TaTiSi (Cmcm)

This crystal was modelled from TaCoSi (Cmcm) by replacing Co by Ti.

Method
The geometry is from r2SCAN (500 eV cutoff) under symmetry constraints. Values from PBEsol follow a separate relaxation.

Computing times, on virtual CPUs of a shared AMD EPYC server
Method | k-points | One run
r2SCAN | 12×12×8 | 65 s on 1 CPU
PBEsol | 12×12×8 | 50 s on 1 CPU
r2SCAN+rVV10 | 12×12×8 | 61 s on 1 CPU
HSE06 | 10×10×7 | 33 s on 8 CPUs
HSEsol+SOC | 10×10×7 | 1.8 min on 16 CPUs
PBEsol+DMFT (w2dynamics) | 10×10×6 | not given
One run is the wall time to compute the 6-atom cell from scratch, at fixed geometry with those k-points, plus any analysis of its bands, orbitals and charges, which differs between methods. DMFT's k-points and times are for primitive cells, which can have fewer atoms, and one run covers its bands and all the iterations of its loop.

The plasma energy is the unscreened one, from the bands' slopes on the Fermi surface, which was sampled on a fine grid of its own, and not on the k-mesh. It is not the plasmon's energy, which is shifted by transitions between bands. Among metals that have been measured, Drude fits to optical data mostly come within 10% of such values for simple and noble metals. They are up to about 40% lower for transition metals and their compounds, and lower still for strongly correlated ones. The mean over directions is a root mean square. Spin-orbit coupling can matter with Ta: in tests on metals with 5d elements, it lowered the plasma energy by 5% typically and 17% at most. The product ρλ of resistivity and mean free path follows from the Fermi surface alone, which was sampled on a fine grid of its own, and not on the k-mesh. It assumes one mean free path λ for all electrons, and gives neither ρ nor λ by itself. The smaller it is, the less resistivity a thin film's or wire's surfaces add. As a guide to real films it is rough: among metals that have been measured, fits to resistivity against thickness match it for some, and are larger for most, at times tenfold. The mean over directions is a harmonic one. Spin-orbit coupling can matter with Ta: in tests on W and Pt, it raised ρλ by 10 to 25%.

Properties
Property | r2SCAN | PBEsol
Formation energy (eV/atom) | −0.534 | −0.552
Volume per atom (Å³) | 15.78 | 15.52
Drude plasma energy (mean over directions), in eV | 3.24 | 3.12
Resistivity times mean free path, ρλ (mean over directions), in 10⁻¹⁶ Ω m² | 14.7 | 15.1

It has no band gap in r2SCAN, and the states at the Fermi level are mainly Ti d and Ta d. It has none in HSE06 or HSEsol+SOC either. Dynamical mean-field theory (PBEsol+DMFT in w2dynamics; U = 3.7 eV and J = 0.57 eV on Ti d) describes the paramagnet at 600 K. Such results depend on U and J. The paramagnet is a Fermi liquid. It has a mass enhancement of 1.1 and no large unscreened d moment.

Stability
At 0 K, PBEsol finds an imaginary vibration in a supercell of 288 atoms, which may only come from too few k-points.

Structure
The crystal is orthorhombic (Cmcm). Its primitive cell in POSCAR format:
TaTiSi
1.0
1.927 -4.5893 0
1.927 4.5893 0
0 0 5.3515
Si Ti Ta
2 2 2
Direct
0.3898 0.6102 0.25
0.6102 0.3898 0.75
0 0 0
0 0 0.5
0.7003 0.2997 0.25
0.2997 0.7003 0.75